Crystal record: MgZnCdBeSe4 (I-4)

This crystal was modelled from Mg2CdHgSe4 (I-42m) by replacing 50% of the Mg by Zn in an ordered pattern, then replacing Hg by Be.

Method
We optimised the atoms and lattice with plane-wave HSE06 in our DFT code, keeping the symmetry. We then ran G0W0@r2SCAN (VASP) on the result. For comparison we relaxed it with r2SCAN (our DFT code).

Computing times, on virtual CPUs of a shared AMD EPYC server
Method | k-points | One run
HSE06 (our DFT code) | 4×4×4 | 86 s on 2 CPUs
r2SCAN (our DFT code) | 6×6×6 | 97 s on 1 CPU
GLLB-SC (GPAW) | 6×6×6 | not given
TASK (VASP) | 6×6×6 | not given
Hartree-Fock (our DFT code) | 3×3×3 | 2.3 min on 1 CPU
G0W0@r2SCAN (VASP) | 3×3×3 | not given
evGW0@r2SCAN (VASP) | 3×3×3 | not given
One run is the wall time to compute the 8-atom cell from scratch, at fixed geometry with those k-points, plus any analysis of its bands, orbitals and charges, which differs between methods. Semilocal runs correct the energies, forces and stresses of HSE06 (our DFT code) and Hartree-Fock (our DFT code) for a coarse k-mesh, and a single run's time leaves them out.

The G0W0@r2SCAN gap is rough, as its basis and k-mesh aren't fully converged.

Structure
The crystal is tetragonal (I-4). Its primitive cell in POSCAR format:
MgZnCdBeSe4
1.0
-2.8873 2.8873 5.6192
2.8873 -2.8873 5.6192
2.8873 2.8873 -5.6192
Zn Mg Se Cd Be
1 1 4 1 1
Direct
0.25 0.75 0.5
0.75 0.25 0.5
0.1068 0.6662 0.014
0.3338 0.3478 0.4405
0.6522 0.0928 0.986
0.9072 0.8932 0.5595
0.5 0.5 0
0 0 0

Mg has 4 Se at 2.57 Å; Be has 4 Se at 2.25 Å; Zn has 4 Se at 2.47 Å.

Properties
Property | HSE06 | G0W0@r2SCAN | r2SCAN
Band gap (eV) | 2.84 | 3.26 | 2.42
Formation energy (eV/atom) | −0.975 | n/a | −0.983
Volume per atom (Å³) | 23.42 | n/a | 23.32
Harmonic-mean electron mass (m_e) | n/a | n/a | 0.180
Harmonic-mean hole mass (m_e) | n/a | n/a | 0.51

In HSE06 the gap is direct. The self-consistent evGW0@r2SCAN in the program VASP gives a band gap of 3.40 eV. Hartree-Fock typically makes a semiconductor's gap 5.9 eV too wide. Hartree-Fock in our DFT code disagrees on the band gap, giving 8.76 eV.

Stability
At 0 K, HSE06 finds no imaginary vibration at the zone centre.